Relaxed structures: Ta5Ni

The crystal structure of Ta5Ni was changed from P4/mmm to C2/m or Cmmm. The composition was held, and the atoms and the lattice relaxed within each structure's symmetry.

Ta5Ni (C2/m), relaxed in r2SCAN (VASP):
{"group": "C2/m", "cell": {"a": 10.288, "b": 3.314, "c": 6.266, "beta": 108.22}, "sites": [["Ni", "2c", 0, 0, 0.5], ["Ta", "2a", 0, 0, 0], ["Ta", "4i", 0.1611, 0.5, 0.3345], ["Ta", "4i", 0.1639, 0.5, 0.8264]]}

Ta5Ni (C2/m), relaxed in PBEsol (VASP):
{"group": "C2/m", "cell": {"a": 10.211, "b": 3.293, "c": 6.214, "beta": 108.04}, "sites": [["Ni", "2c", 0, 0, 0.5], ["Ta", "2a", 0, 0, 0], ["Ta", "4i", 0.1607, 0.5, 0.3345], ["Ta", "4i", 0.1639, 0.5, 0.8262]]}
